Relaxed structures: CdZnTe2

One point defect at a time was put into CdZnTe2: Zn vacancy; Cd vacancy. The perfect cell has 32 atoms. Its lattice was held, and the atoms relaxed.

A neutral Cd vacancy in CdZnTe2 (P-4m2), 32-atom cell, relaxed in PBEsol:
{"group": "I-42m", "cell": {"a": 12.517, "c": 12.629}, "sites": [["Cd", "2b", 0, 0, 0.5], ["Cd", "4c", 0, 0.5, 0], ["Cd", "8i", 0.2424, 0.2424, 0.9954], ["Te", "8i", 0.1099, 0.1099, 0.8751], ["Te", "8i", 0.1271, 0.1271, 0.3661], ["Te", "16j", 0.1255, 0.373, 0.1357], ["Zn", "16j", 0.0044, 0.2448, 0.7534]]}
